Relaxed structures from a DFT study of C on F's site in YOF (R-3m)

They can include metastable forms and reference structures, such as a clean host or a free molecule. Learned potentials proposed many of the starting structures, and made any amorphous part.

A periodic cell (CF21O22Y22, charge -3), relaxed in r2SCAN:
66
Lattice="7.5924 -6.5752 0 -7.5924 -2.1917 6.2998 -1.8981 -7.6711 -6.2998" pbc="T T T"
F 0.004 -8.791 -5.654
Y 1.923 -9.849 -4.582
Y 3.828 -13.18 -4.541
Y -1.912 -9.858 -4.537
O -1.887 -7.685 -4.076
O 3.818 -10.987 -4.025
O 0.017 -10.942 -4.01
O 1.846 -7.71 -4.012
O 0.059 -13.123 -2.253
O -1.88 -9.9 -2.276
O 1.958 -9.895 -2.342
O 5.69 -9.87 -2.296
O -3.805 -6.578 -2.279
O 0.027 -6.557 -2.277
Y -3.805 -10.978 -1.786
Y 1.923 -7.663 -1.783
Y 3.815 -10.978 -1.741
Y 0.023 -10.946 -1.738
Y -5.679 -7.683 -1.726
Y 5.685 -7.665 -1.747
Y -0.017 -4.386 -1.72
Y -1.885 -7.685 -1.493
F -3.951 -8.886 -0.792
F 0.192 -8.852 -0.786
F -1.89 -5.31 -0.756
F -1.902 -12.077 -0.698
F -5.695 -12.049 -0.703
F 1.909 -12.028 -0.664
F -7.596 -8.767 -0.683
F 3.787 -8.772 -0.703
F 1.919 -5.466 -0.679
F -0.051 -2.172 -0.662
F -1.879 -14.252 0.686
F -3.788 -10.995 0.671
F -0.037 -10.979 0.656
F -5.71 -7.661 0.666
C -1.9 -7.667 0.721
F 5.658 -7.661 0.677
F 1.925 -7.639 0.671
F -3.798 -4.375 0.663
F 0.035 -4.372 0.682
F 3.807 -4.371 0.697
Y -3.643 -8.67 1.63
Y -0.157 -8.667 1.634
Y -1.903 -5.657 1.639
Y -1.896 -12.055 1.738
Y 3.768 -8.793 1.73
Y -5.721 -5.454 1.749
Y 1.918 -5.471 1.75
Y -7.59 -8.79 1.763
O 1.906 -9.887 2.282
O -7.598 -6.584 2.3
O 3.81 -6.579 2.3
O -1.909 -3.217 2.297
O -1.903 -9.987 2.377
O -3.934 -6.491 2.39
O 0.13 -6.492 2.392
O -3.78 -8.744 4.026
O -0.033 -8.742 4.032
O -1.902 -5.506 4.027
O -3.86 -2.208 3.977
O -5.759 -5.447 4.064
Y -5.745 -3.266 4.525
Y -3.81 -6.562 4.558
Y 0.003 -6.561 4.564
F -1.901 -7.657 5.653

A periodic cell (CF21O22Y22, charge -1, atomic moments summing to 1.3 μB), relaxed in r2SCAN:
66
Lattice="7.5924 -6.5752 0 -7.5924 -2.1917 6.2998 -1.8981 -7.6711 -6.2998" pbc="T T T"
F 0.021 -8.78 -5.623
Y 3.81 -13.164 -4.558
Y -1.902 -9.871 -4.555
Y 1.917 -9.857 -4.558
O -1.891 -7.682 -4.065
O 3.813 -10.978 -4.007
O 0.01 -10.949 -3.999
O 1.887 -7.68 -3.99
O 0.029 -13.137 -2.257
O -5.73 -9.874 -2.299
O -1.888 -9.871 -2.284
O 1.936 -9.883 -2.31
O 5.693 -9.862 -2.278
O -3.788 -6.585 -2.285
O 0.003 -6.576 -2.283
Y -3.802 -10.952 -1.735
Y 3.811 -10.973 -1.726
Y 0.018 -10.948 -1.726
Y -5.683 -7.679 -1.724
Y -1.888 -7.687 -1.7
Y 1.904 -7.68 -1.735
Y 5.69 -7.671 -1.718
Y -0.015 -4.391 -1.713
F -5.688 -12.051 -0.685
F -1.903 -12.052 -0.683
F 1.913 -12.042 -0.663
F -7.588 -8.767 -0.672
F -3.893 -8.829 -0.739
F 0.12 -8.823 -0.742
F 3.782 -8.77 -0.682
F 1.902 -5.481 -0.672
F -1.896 -5.41 -0.706
F -0.023 -2.18 -0.657
F -1.884 -14.238 0.684
F -3.795 -10.969 0.703
F -0.019 -10.966 0.688
F -5.695 -7.665 0.696
C -1.9 -7.677 0.702
F 1.902 -7.659 0.706
F 5.665 -7.681 0.688
F -3.793 -4.375 0.7
F 0.008 -4.379 0.699
F 3.8 -4.374 0.696
Y -1.897 -12.058 1.745
Y -7.585 -8.775 1.746
Y 3.783 -8.78 1.746
Y -3.755 -8.724 1.76
Y -0.044 -8.725 1.755
Y -5.72 -5.462 1.756
Y -1.904 -5.538 1.774
Y 1.915 -5.47 1.757
O -1.9 -9.922 2.334
O 1.887 -9.869 2.305
O -7.598 -6.583 2.309
O 3.806 -6.576 2.304
O -1.902 -3.264 2.316
O -3.879 -6.524 2.353
O 0.071 -6.524 2.35
O -3.786 -8.752 4.033
O -0.015 -8.751 4.035
O -1.901 -5.495 4.038
O -5.731 -5.465 4.052
Y -3.814 -6.563 4.588
Y 0.011 -6.559 4.588
Y -5.713 -3.283 4.57
F -1.899 -7.669 5.647

A periodic cell (CF21O22Y22, charge +1, atomic moments summing to 1.4 μB), relaxed in r2SCAN:
66
Lattice="7.5924 -6.5752 0 -7.5924 -2.1917 6.2998 -1.8981 -7.6711 -6.2998" pbc="T T T"
F -0.031 -8.773 -5.622
Y 3.817 -13.163 -4.525
Y 1.86 -9.926 -4.519
Y -1.854 -9.785 -4.537
O 0.001 -10.969 -3.97
O 3.777 -10.986 -3.964
O 1.81 -7.777 -3.967
O -1.894 -7.636 -3.971
O 0.015 -13.153 -2.26
O 5.7 -9.855 -2.312
O -1.887 -9.834 -2.262
O 0.008 -6.557 -2.281
O 1.877 -9.872 -2.212
O -3.794 -6.584 -2.241
Y 0.049 -4.37 -1.787
Y -3.817 -10.951 -1.748
Y -0.024 -10.964 -1.71
Y 3.811 -10.956 -1.711
Y -5.695 -7.696 -1.714
Y 1.865 -7.671 -1.692
Y 5.7 -7.681 -1.744
Y -1.91 -7.64 -1.675
F 0.074 -2.219 -0.805
F -5.735 -12.075 -0.669
F -1.946 -12.071 -0.71
F 1.923 -12.086 -0.663
F -3.905 -8.898 -0.693
F -7.586 -8.782 -0.686
F 3.816 -8.75 -0.681
F 1.905 -5.445 -0.666
F -1.808 -5.334 -0.706
F -0.086 -8.689 -0.586
F 5.755 -7.65 0.643
F -1.899 -14.255 0.685
F -3.837 -11.079 0.693
F -0.009 -10.984 0.657
F 1.916 -7.651 0.685
F 3.811 -4.4 0.682
F 0.089 -4.281 0.685
F -5.683 -7.707 0.778
F -3.771 -4.376 0.769
C -2.426 -7.363 0.885
Y -5.751 -5.436 1.633
Y -1.908 -12.104 1.738
Y -3.9 -9.057 1.728
Y -7.603 -8.775 1.74
Y -0.066 -8.722 1.749
Y 3.772 -8.746 1.724
O -3.363 -6.826 1.732
Y -1.686 -5.24 1.702
Y 1.942 -5.479 1.761
O -1.915 -9.92 2.271
O 1.832 -9.857 2.255
O -7.589 -6.558 2.27
O 3.822 -6.576 2.311
O 0.048 -6.52 2.287
O -1.861 -3.153 2.304
O -5.51 -5.571 3.834
O -1.957 -5.479 3.934
O -3.832 -8.735 3.963
O -0.023 -8.743 4.001
O -3.836 -2.221 3.972
Y -5.689 -3.307 4.518
Y 0.002 -6.57 4.567
Y -3.748 -6.6 4.679
F -1.894 -7.653 5.618

A periodic cell (CF21O22Y22, charge +3), relaxed in r2SCAN:
66
Lattice="7.5924 -6.5752 0 -7.5924 -2.1917 6.2998 -1.8981 -7.6711 -6.2998" pbc="T T T"
F 0.009 -8.794 -5.618
Y 1.937 -9.859 -4.554
Y 3.803 -13.163 -4.494
Y -1.852 -9.856 -4.532
Y -0.055 -6.636 -4.515
O 1.928 -14.197 -3.985
O 3.806 -11 -4.007
O 0.06 -10.939 -4
O -1.92 -7.687 -3.954
O 1.818 -7.693 -3.98
O -0.197 -13.266 -2.485
O 5.684 -9.652 -2.441
O -1.871 -9.864 -2.257
O 1.914 -9.871 -2.281
O -5.666 -9.827 -2.232
O -0.013 -6.605 -2.219
O -3.82 -6.547 -2.218
Y -0.012 -10.981 -1.776
Y 3.795 -10.909 -1.752
Y -3.758 -10.942 -1.714
Y -5.752 -7.659 -1.734
Y -1.924 -7.66 -1.692
Y 1.904 -7.688 -1.737
Y 0.003 -4.386 -1.727
Y 5.709 -7.643 -1.56
F -5.579 -12.058 -0.676
F -1.869 -12.095 -0.658
F 1.701 -12.092 -0.674
F -7.645 -8.779 -0.675
F 1.972 -5.532 -0.712
F -1.892 -5.315 -0.72
F -3.796 -8.755 -0.646
F 0.077 -8.836 -0.603
F 3.791 -8.705 -0.611
F -0.024 -2.257 -0.616
F -3.874 -4.38 0.596
F -1.919 -14.292 0.676
F -5.785 -7.684 0.676
F 5.726 -7.63 0.701
F 3.821 -4.369 0.666
F 0.026 -4.496 0.845
F -0.079 -10.993 0.914
F -3.675 -10.903 0.86
F 1.898 -7.608 0.854
C -1.688 -7.683 1.091
O -1.811 -8.934 1.484
Y 2.035 -5.373 1.625
Y -1.914 -12.228 1.68
Y 0.423 -9.009 1.719
Y -4.057 -8.72 1.67
O -0.677 -7.043 1.668
Y -2.092 -5.255 1.651
Y 3.866 -8.693 1.792
Y -5.727 -5.559 1.767
O -7.628 -6.66 2.337
O -3.85 -6.556 2.276
O -1.895 -3.19 2.312
O 2.145 -10 2.373
O -3.698 -8.84 3.897
O 0.018 -8.83 3.911
O -1.806 -5.496 3.897
O -5.69 -5.524 4.061
Y -3.745 -6.6 4.516
Y -5.617 -3.334 4.642
Y -0.038 -6.637 4.66
F -1.907 -7.661 5.623

A periodic cell (CF21O22Y22, charge -2, atomic moments summing to 0.7 μB), relaxed in r2SCAN:
66
Lattice="7.5924 -6.5752 0 -7.5924 -2.1917 6.2998 -1.8981 -7.6711 -6.2998" pbc="T T T"
F 0.009 -8.789 -5.649
Y 3.822 -13.175 -4.554
Y -1.908 -9.868 -4.552
Y 1.921 -9.851 -4.577
O -1.892 -7.688 -4.064
O 3.818 -10.986 -4.021
O 0.011 -10.943 -4.009
O 1.856 -7.691 -4.01
O 0.055 -13.127 -2.254
O -1.884 -9.881 -2.277
O 1.952 -9.889 -2.336
O 5.691 -9.854 -2.3
O -3.79 -6.585 -2.282
O 0.006 -6.569 -2.28
Y -3.808 -10.977 -1.774
Y 1.912 -7.672 -1.769
Y 5.686 -7.656 -1.756
Y 3.815 -10.974 -1.74
Y 0.027 -10.948 -1.738
Y -5.677 -7.687 -1.732
Y -0.018 -4.385 -1.722
Y -1.888 -7.694 -1.597
F -3.932 -8.884 -0.779
F 0.168 -8.856 -0.774
F -5.687 -12.054 -0.702
F -1.908 -12.068 -0.702
F 1.918 -12.03 -0.667
F -7.592 -8.769 -0.682
F 3.785 -8.771 -0.703
F 1.91 -5.475 -0.684
F -1.891 -5.378 -0.734
F -0.047 -2.174 -0.665
F -1.881 -14.245 0.682
F -3.796 -10.984 0.686
F -0.031 -10.975 0.663
F -5.705 -7.659 0.67
C -1.904 -7.661 0.709
F 5.66 -7.669 0.673
F 1.918 -7.643 0.683
F -3.787 -4.379 0.673
F 0.022 -4.381 0.682
F 3.802 -4.371 0.694
Y -1.899 -12.048 1.729
Y 3.783 -8.79 1.73
Y -3.718 -8.664 1.683
Y -0.084 -8.663 1.684
Y -1.904 -5.628 1.698
Y -5.727 -5.451 1.749
Y -7.596 -8.783 1.753
Y 1.924 -5.466 1.754
O -1.902 -9.926 2.309
O 1.902 -9.874 2.28
O -7.602 -6.583 2.3
O 3.813 -6.578 2.298
O -1.9 -3.252 2.297
O -3.926 -6.501 2.379
O 0.119 -6.502 2.379
O -3.786 -8.747 4.016
O -0.024 -8.745 4.021
O -1.903 -5.512 4.014
O -3.847 -2.211 3.978
O -5.755 -5.448 4.058
Y -5.731 -3.272 4.538
Y -3.817 -6.563 4.571
Y 0.01 -6.56 4.573
F -1.9 -7.662 5.645

A periodic cell (CF21O22Y22, atomic moments summing to 0.7 μB), relaxed in r2SCAN:
66
Lattice="7.5924 -6.5752 0 -7.5924 -2.1917 6.2998 -1.8981 -7.6711 -6.2998" pbc="T T T"
F -0.05 -8.775 -5.628
Y 3.825 -13.17 -4.512
Y 1.867 -9.899 -4.533
Y -1.875 -9.792 -4.516
O 0.005 -10.953 -3.97
O 3.774 -10.991 -3.968
O 1.805 -7.755 -3.983
O -1.898 -7.644 -3.95
O 5.697 -9.861 -2.31
O 0 -6.562 -2.253
O 0.034 -13.135 -2.249
O 1.888 -9.859 -2.234
O -1.896 -9.844 -2.246
O -3.8 -6.584 -2.224
Y -3.831 -10.96 -1.768
Y 0.042 -4.375 -1.777
Y -0.016 -10.95 -1.709
Y 3.81 -10.955 -1.711
Y -5.7 -7.698 -1.712
Y 1.878 -7.661 -1.714
Y 5.699 -7.685 -1.741
Y -1.927 -7.643 -1.576
F 0.066 -2.223 -0.806
F -5.741 -12.063 -0.681
F -1.938 -12.077 -0.707
F 1.915 -12.057 -0.674
F -3.97 -8.913 -0.74
F -7.597 -8.784 -0.686
F 3.813 -8.751 -0.68
F 1.918 -5.433 -0.68
F -1.839 -5.291 -0.736
F -0.045 -8.732 -0.61
F 5.759 -7.649 0.644
F -1.896 -14.262 0.699
F -3.823 -11.079 0.684
F -0.023 -11.006 0.656
F -5.704 -7.676 0.741
F 1.908 -7.629 0.673
F -3.801 -4.372 0.747
F 3.813 -4.386 0.67
F 0.096 -4.294 0.677
C -2.299 -7.439 0.916
Y -5.747 -5.437 1.631
Y -1.907 -12.106 1.744
Y -3.821 -9.001 1.688
Y 3.756 -8.758 1.72
Y -0.142 -8.671 1.724
Y -1.692 -5.336 1.68
Y -7.606 -8.787 1.761
O -3.324 -6.839 1.778
Y 1.952 -5.464 1.762
O 1.809 -9.855 2.239
O -1.905 -9.964 2.313
O -7.588 -6.568 2.283
O 3.826 -6.574 2.305
O 0.102 -6.498 2.341
O -1.883 -3.156 2.297
O -5.513 -5.562 3.832
O -3.817 -8.742 3.978
O -0.039 -8.733 4
O -1.938 -5.483 3.96
O -3.869 -2.225 3.955
Y -5.714 -3.303 4.494
Y -3.733 -6.605 4.644
Y 0.013 -6.562 4.578
F -1.892 -7.651 5.635

A periodic cell (CF21O22Y22, charge +2, atomic moments summing to 0.7 μB), relaxed in r2SCAN:
66
Lattice="7.5924 -6.5752 0 -7.5924 -2.1917 6.2998 -1.8981 -7.6711 -6.2998" pbc="T T T"
F -0.028 -8.767 -5.638
Y -1.842 -9.772 -4.571
Y 3.811 -13.158 -4.533
Y 1.841 -9.947 -4.513
O -0.015 -10.984 -3.983
O 3.768 -10.984 -3.961
O 1.783 -7.801 -3.965
O -1.881 -7.627 -3.992
O -0.01 -13.168 -2.279
O -5.712 -9.879 -2.305
O 5.69 -9.851 -2.306
O -1.883 -9.83 -2.285
O 0.011 -6.544 -2.299
O 1.863 -9.882 -2.207
O -3.784 -6.59 -2.246
Y -1.88 -7.651 -1.765
Y 5.7 -7.665 -1.751
Y 0.04 -4.366 -1.794
Y -0.037 -10.975 -1.725
Y 3.8 -10.959 -1.715
Y -3.81 -10.937 -1.746
Y -5.694 -7.684 -1.726
Y 1.855 -7.677 -1.686
F 0.071 -2.215 -0.802
F -5.743 -12.086 -0.66
F -1.952 -12.062 -0.716
F 1.903 -12.099 -0.658
F -3.845 -8.84 -0.653
F 3.809 -8.771 -0.666
F -7.549 -8.749 -0.657
F 1.896 -5.457 -0.657
F -1.847 -5.408 -0.676
F -0.102 -8.661 -0.584
F 5.748 -7.635 0.631
F -1.916 -14.245 0.672
F -3.852 -11.093 0.682
F -0.016 -10.95 0.659
F 1.916 -7.665 0.698
F 3.803 -4.414 0.699
F 0.085 -4.271 0.659
F -3.771 -4.457 0.827
F -5.601 -7.664 0.865
C -2.362 -7.407 0.958
Y -5.816 -5.405 1.639
Y -1.93 -12.1 1.735
Y -3.95 -9.124 1.732
Y -7.601 -8.754 1.722
Y 3.791 -8.732 1.73
O -3.217 -6.911 1.719
Y -1.666 -5.166 1.694
Y 0.016 -8.759 1.757
Y 1.926 -5.495 1.757
O -1.914 -9.873 2.25
O 1.859 -9.85 2.271
O 3.816 -6.575 2.313
O -7.618 -6.543 2.256
O -0.005 -6.544 2.252
O -1.849 -3.121 2.297
O -5.522 -5.58 3.829
O -3.849 -8.723 3.943
O -1.989 -5.466 3.905
O 0.003 -8.744 4.01
Y -5.673 -3.301 4.546
Y -0.022 -6.572 4.555
Y -3.772 -6.59 4.722
F -1.905 -7.646 5.603

A periodic cell (CF21O22Y22, charge +5), relaxed in r2SCAN:
66
Lattice="7.5924 -6.5752 0 -7.5924 -2.1917 6.2998 -1.8981 -7.6711 -6.2998" pbc="T T T"
F -0.028 -8.755 -5.686
Y -1.822 -9.783 -4.588
Y 3.804 -13.159 -4.505
Y 1.888 -9.923 -4.542
O 1.919 -14.177 -3.994
O 3.773 -11.006 -3.988
O 0.039 -10.938 -4.031
O 1.715 -7.801 -3.972
O -1.912 -7.653 -3.98
O -0.214 -13.252 -2.518
O 5.67 -9.684 -2.444
O -1.875 -9.846 -2.314
O -0.002 -6.576 -2.273
O 1.871 -9.888 -2.221
O -5.664 -9.806 -2.222
O -3.824 -6.554 -2.227
Y -0.063 -10.989 -1.805
Y -1.909 -7.655 -1.78
Y -5.755 -7.633 -1.75
Y 0.044 -4.398 -1.808
Y -3.763 -10.912 -1.728
Y 3.785 -10.921 -1.745
Y 1.857 -7.692 -1.71
Y 5.713 -7.653 -1.616
F -5.64 -12.07 -0.664
F -1.878 -12.087 -0.675
F 1.626 -12.126 -0.678
F -7.586 -8.677 -0.652
F -1.842 -5.412 -0.678
F 1.925 -5.447 -0.711
F 0.051 -2.302 -0.726
F 3.796 -8.788 -0.57
F -3.659 -8.728 -0.552
F -0.099 -8.729 -0.559
F 5.756 -7.6 0.629
F 3.846 -4.394 0.635
F -1.96 -14.297 0.654
F -3.878 -4.635 0.677
F -3.702 -10.982 0.798
F -5.623 -7.622 0.816
F 1.854 -7.55 0.793
F 0.058 -4.463 0.82
F -0.133 -10.939 0.913
Y -5.841 -5.485 1.646
Y 2.043 -5.361 1.621
Y -1.916 -5.017 1.606
Y -1.944 -12.261 1.67
Y -4.163 -9.012 1.662
Y 0.387 -8.945 1.667
Y -7.66 -8.81 1.733
Y 3.847 -8.622 1.777
O -1.887 -8.948 1.919
C -1.905 -7.658 1.943
O -3.029 -7.02 1.924
O -0.789 -6.996 1.926
O 2.113 -9.944 2.284
O -7.644 -6.634 2.268
O -1.886 -3.052 2.287
O -5.526 -5.613 3.827
O -3.809 -8.819 3.91
O 0.061 -8.804 3.916
O -1.893 -5.424 3.872
Y -3.729 -6.595 4.636
Y -0.033 -6.609 4.645
Y -5.602 -3.328 4.579
F -1.899 -7.661 5.551

A periodic cell (CF21O22Y22, charge +4, atomic moments summing to 0.7 μB), relaxed in r2SCAN:
66
Lattice="7.5924 -6.5752 0 -7.5924 -2.1917 6.2998 -1.8981 -7.6711 -6.2998" pbc="T T T"
F -0.041 -8.74 -5.709
Y 3.803 -13.159 -4.553
Y 1.89 -9.902 -4.58
Y -1.85 -9.796 -4.627
O 0.034 -10.927 -4.073
O 3.769 -11.001 -4.019
O 1.751 -7.775 -4.014
O -1.917 -7.654 -4.018
O -0.189 -13.235 -2.542
O 5.666 -9.704 -2.459
O -1.881 -9.842 -2.352
O 1.863 -9.89 -2.259
O -5.659 -9.795 -2.252
O 3.721 -6.669 -2.314
O -3.827 -6.552 -2.261
O -0.012 -6.581 -2.307
Y -0.069 -10.99 -1.845
Y 3.781 -10.923 -1.768
Y -1.915 -7.652 -1.81
Y -5.759 -7.625 -1.78
Y 0.043 -4.399 -1.826
Y -3.764 -10.895 -1.744
Y 1.839 -7.701 -1.726
Y 5.717 -7.629 -1.7
F -1.845 -12.072 -0.694
F 1.623 -12.111 -0.703
F -5.642 -12.046 -0.661
F -7.55 -8.632 -0.654
F -1.843 -5.427 -0.701
F 1.896 -5.425 -0.735
F 0.062 -2.346 -0.729
F 3.767 -8.843 -0.579
F -3.634 -8.713 -0.564
F -0.129 -8.728 -0.576
F -1.95 -14.286 0.628
F 5.748 -7.623 0.584
F 3.836 -4.389 0.606
F -3.874 -4.686 0.669
F -3.673 -10.956 0.782
F -5.577 -7.593 0.806
F 1.823 -7.541 0.765
F 0.045 -4.509 0.821
F -0.145 -10.925 0.906
Y -1.941 -12.255 1.644
Y -5.841 -5.464 1.629
Y 2.043 -5.361 1.586
Y -1.916 -5.117 1.618
Y -4.086 -8.964 1.667
Y 0.312 -8.905 1.667
Y -7.645 -8.811 1.698
Y 3.842 -8.647 1.738
O 2.08 -9.919 2.242
O -1.883 -8.997 2.176
O -3.055 -7.01 2.161
O -0.752 -6.989 2.153
O -7.64 -6.634 2.247
O -1.899 -3.1 2.245
O 3.821 -6.518 2.268
C -1.898 -7.665 2.522
O -5.529 -5.595 3.807
O -1.888 -5.354 3.937
O 0.129 -8.837 3.985
Y -3.709 -6.613 4.563
Y -0.047 -6.613 4.57
Y -5.587 -3.343 4.555
F -1.896 -7.659 5.583

A periodic cell (CF21O22Y22, charge +3), relaxed in r2SCAN:
66
Lattice="7.5924 -6.5752 0 -7.5924 -2.1917 6.2998 -1.8981 -7.6711 -6.2998" pbc="T T T"
F 0 -8.805 -5.611
Y 3.801 -13.175 -4.489
Y -1.857 -9.872 -4.523
Y 1.928 -9.873 -4.544
Y -0.057 -6.647 -4.517
O 0.055 -10.955 -3.998
O 3.795 -11.01 -4.002
O 1.82 -7.706 -3.979
O -1.92 -7.701 -3.94
O -0.199 -13.278 -2.477
O 5.676 -9.677 -2.433
O -1.871 -9.88 -2.251
O 1.9 -9.881 -2.262
O -5.658 -9.839 -2.215
O -3.819 -6.563 -2.215
O -0.007 -6.618 -2.219
Y -0.023 -11.005 -1.772
Y -3.755 -10.957 -1.704
Y 3.788 -10.93 -1.745
Y -5.751 -7.669 -1.73
Y -1.909 -7.677 -1.686
Y 1.905 -7.697 -1.734
Y -0.007 -4.402 -1.721
Y 5.711 -7.664 -1.558
F -1.867 -12.113 -0.654
F 1.703 -12.104 -0.668
F -7.65 -8.786 -0.676
F 1.966 -5.547 -0.702
F -1.895 -5.351 -0.71
F -5.584 -12.064 -0.65
F 0.034 -8.824 -0.581
F -3.769 -8.745 -0.623
F 3.791 -8.724 -0.602
F -0.036 -2.293 -0.595
F -3.87 -4.399 0.602
F -1.929 -14.312 0.673
F -5.784 -7.699 0.681
F 5.729 -7.64 0.706
F 3.818 -4.389 0.672
F 1.9 -7.628 0.85
F 0.019 -4.536 0.848
F -0.083 -11.006 0.919
F -3.659 -10.905 0.869
C -1.665 -7.662 1.24
O -1.799 -8.925 1.558
Y 2.029 -5.39 1.635
Y -1.918 -12.254 1.681
Y 0.438 -9.032 1.725
Y -4.053 -8.728 1.68
Y -2.094 -5.277 1.666
Y 3.875 -8.705 1.8
Y -5.735 -5.576 1.781
O -0.645 -7.054 1.851
O -7.631 -6.676 2.341
O -3.866 -6.566 2.298
O 3.824 -6.542 2.32
O -1.895 -3.204 2.317
O 2.16 -10.017 2.38
O -3.703 -8.856 3.907
O 0.031 -8.878 3.93
O -1.829 -5.495 3.921
O -5.699 -5.537 4.076
Y -3.754 -6.61 4.534
Y -0.051 -6.663 4.63
Y -5.618 -3.349 4.653
F -1.908 -7.68 5.616

A periodic cell (CF21O22Y22, charge +3), relaxed in r2SCAN:
66
Lattice="7.5924 -6.5752 0 -7.5924 -2.1917 6.2998 -1.8981 -7.6711 -6.2998" pbc="T T T"
F 0.002 -8.701 -5.649
Y -1.831 -9.727 -4.573
Y 3.838 -13.157 -4.521
Y 1.893 -9.883 -4.535
O 3.761 -10.986 -3.958
O 0.029 -10.925 -4.03
O 1.871 -7.754 -3.955
O -1.851 -7.618 -3.96
O -0.183 -13.226 -2.471
O -5.737 -9.82 -2.256
O -1.87 -9.849 -2.3
O -3.796 -6.594 -2.255
O 0.033 -6.566 -2.265
O 1.868 -9.879 -2.214
O 5.678 -9.95 -2.173
Y -0.05 -10.986 -1.774
Y 0.053 -4.406 -1.758
Y 3.758 -10.988 -1.71
Y -3.789 -10.879 -1.707
Y -5.726 -7.661 -1.743
Y -1.88 -7.656 -1.735
Y 1.889 -7.675 -1.702
Y 5.704 -7.702 -1.709
F 0.105 -2.248 -0.753
F 1.801 -12.153 -0.715
F -5.721 -12.073 -0.689
F -1.902 -12.067 -0.657
F 1.933 -5.454 -0.664
F -3.728 -8.759 -0.612
F -0.084 -8.737 -0.594
F 3.745 -8.687 -0.593
F -7.554 -8.622 -0.616
F -1.869 -5.591 -0.548
F 5.791 -7.574 0.619
F -1.927 -14.276 0.689
F -3.821 -11.05 0.669
F 0.011 -11.035 0.656
F -3.858 -4.411 0.728
F 3.836 -4.382 0.657
F 0.044 -4.373 0.789
F -5.544 -7.655 0.888
F 1.733 -7.571 0.891
C -1.939 -7.473 1.512
Y 2.026 -5.376 1.649
Y -3.819 -9.05 1.723
Y 0 -9.026 1.713
Y -5.801 -5.491 1.65
Y -1.908 -4.918 1.662
Y -1.938 -12.171 1.788
Y -7.544 -8.771 1.758
Y 3.703 -8.639 1.757
O -0.814 -6.877 1.839
O -3.059 -6.855 1.864
O 1.907 -9.926 2.286
O -7.611 -6.576 2.301
O 3.816 -6.509 2.298
O -1.926 -2.945 2.31
O -1.892 -10.063 2.356
O -5.513 -5.605 3.838
O -1.884 -5.364 3.895
O -3.789 -8.722 3.957
O 0.028 -8.703 3.969
Y -5.662 -3.315 4.549
Y -3.706 -6.572 4.64
Y -0.037 -6.574 4.699
F -1.895 -7.622 5.588

A periodic cell (CF21O22Y22, charge +2, atomic moments summing to 0.7 μB), relaxed in r2SCAN:
66
Lattice="7.5924 -6.5752 0 -7.5924 -2.1917 6.2998 -1.8981 -7.6711 -6.2998" pbc="T T T"
F 0.002 -8.809 -5.621
Y 1.926 -9.898 -4.552
Y 3.765 -13.163 -4.536
Y -1.835 -9.879 -4.535
O 0.039 -10.96 -3.972
O 3.822 -11.015 -4.006
O -1.928 -7.678 -4.001
O 1.773 -7.71 -3.995
O 5.714 -9.702 -2.431
O -0.012 -13.159 -2.295
O -5.643 -9.86 -2.252
O 1.948 -9.874 -2.293
O -1.858 -9.841 -2.254
O -0.007 -6.595 -2.271
O -3.811 -6.564 -2.249
Y -1.902 -7.643 -1.78
Y -3.75 -10.954 -1.703
Y 0.026 -10.962 -1.728
Y 3.819 -10.932 -1.73
Y -5.71 -7.668 -1.736
Y 1.912 -7.695 -1.737
Y 0.03 -4.383 -1.74
Y 5.72 -7.67 -1.554
F -1.876 -12.051 -0.659
F -7.653 -8.823 -0.726
F 3.849 -8.78 -0.652
F 1.946 -5.512 -0.738
F -1.869 -5.438 -0.704
F -0.001 -2.21 -0.653
F -5.597 -12.035 -0.638
F 1.844 -11.994 -0.614
F -3.814 -8.786 -0.633
F 0.121 -8.822 -0.644
F -1.902 -14.275 0.663
F -5.807 -7.662 0.651
F 5.729 -7.676 0.708
F 2.042 -7.642 0.675
F -3.734 -4.388 0.685
F 0.046 -4.385 0.691
F 3.8 -4.393 0.673
F -3.67 -10.895 0.911
F -0.087 -10.892 0.943
C -1.864 -7.983 0.86
O -1.877 -9.02 1.545
Y -1.881 -12.235 1.666
Y -7.661 -8.809 1.734
Y -4.139 -8.716 1.707
Y 0.392 -8.726 1.709
Y -1.878 -5.412 1.741
Y 1.934 -5.447 1.727
Y 3.91 -8.769 1.778
Y -5.689 -5.468 1.753
O 0.03 -6.586 2.249
O 2.077 -9.892 2.329
O -7.583 -6.637 2.307
O -3.809 -6.574 2.271
O 3.809 -6.578 2.312
O -1.828 -3.284 2.332
O -3.71 -8.856 3.905
O -0.037 -8.868 3.904
O -5.665 -5.489 4.031
O -1.876 -5.491 3.996
Y -3.76 -6.602 4.55
Y 0.001 -6.616 4.514
Y -5.64 -3.318 4.608
F -1.887 -7.687 5.618
